Crystal record: Ti4Nb4Mo4Co3Cu (P-43m)

Ti4Nb4Mo4Co3Cu was derived from TiNbMoCo (F-43m) by replacing 25% of the Co by Cu in an ordered pattern.

Our DFT code relaxed the cell in PBEsol, with our DFT code's soft PAW datasets, plane waves to 420 eV, Gaussian smearing of 0.1 eV. That geometry also served for the hybrid HSE06 (our DFT code). A copy was also relaxed with the machine-learned potential MACE-MPA-0.

Computing times, on virtual CPUs of a shared AMD EPYC server
Method | k-points | One run
PBEsol (our DFT code) | 5×5×5 | 37 s on 1 CPU
r2SCAN (VASP) | 5×5×5 | not given
HSE06 (our DFT code) | 5×5×5 | 2.4 min on 8 CPUs
HISS (our DFT code) | 5×5×5 | 78 s on 8 CPUs
MACE-MPA-0 | n/a | under 1 s on 1 CPU
One run is the wall time to compute the 16-atom cell from scratch, at fixed geometry with those k-points, plus any analysis of its bands, orbitals and charges, which differs between methods.

The properties listed below are for a state with no moment on Co. HSE06 tends to make a metal's bands too wide and its moments too large, so a GGA is often nearer to measurement. The density of states is a broadened average over interpolated bands, and can be 20% or more from the value at the Fermi level itself.

Method | Formation energy (eV/atom) | Volume per atom (Å³) | Bulk modulus (GPa) | Density of states within 0.4 eV of E_F (states/eV per atom)
PBEsol | −0.141 | 14.66 | n/a | 0.81
HSE06 | n/a | n/a | n/a | 0.52
MACE-MPA-0 | −0.135 | 15.19 | 189 | n/a

It has no band gap in PBEsol. It has none in HSE06 or HISS either.

At 0 K, PBEsol finds no imaginary vibration at the zone centre. Its PBEsol energy of mixing from TiNbMoCo and TiNbMoCu in the F-43m structure is +10 meV/atom.

The crystal is cubic (P-43m). Its primitive cell in fractional coordinates:
a, b, c = 6.167, 6.167, 6.167 Å; α, β, γ = 90°, 90°, 90°
Ti 0.001 0.001 0.001
Ti 0.001 0.499 0.499
Ti 0.499 0.001 0.499
Ti 0.499 0.499 0.001
Cu 0.75 0.75 0.75
Co 0.75 0.25 0.25
Co 0.25 0.75 0.25
Co 0.25 0.25 0.75
Nb 0.4973 0.4973 0.4973
Nb 0.4973 0.0027 0.0027
Nb 0.0027 0.4973 0.0027
Nb 0.0027 0.0027 0.4973
Mo 0.25 0.25 0.25
Mo 0.25 0.75 0.75
Mo 0.75 0.25 0.75
Mo 0.75 0.75 0.25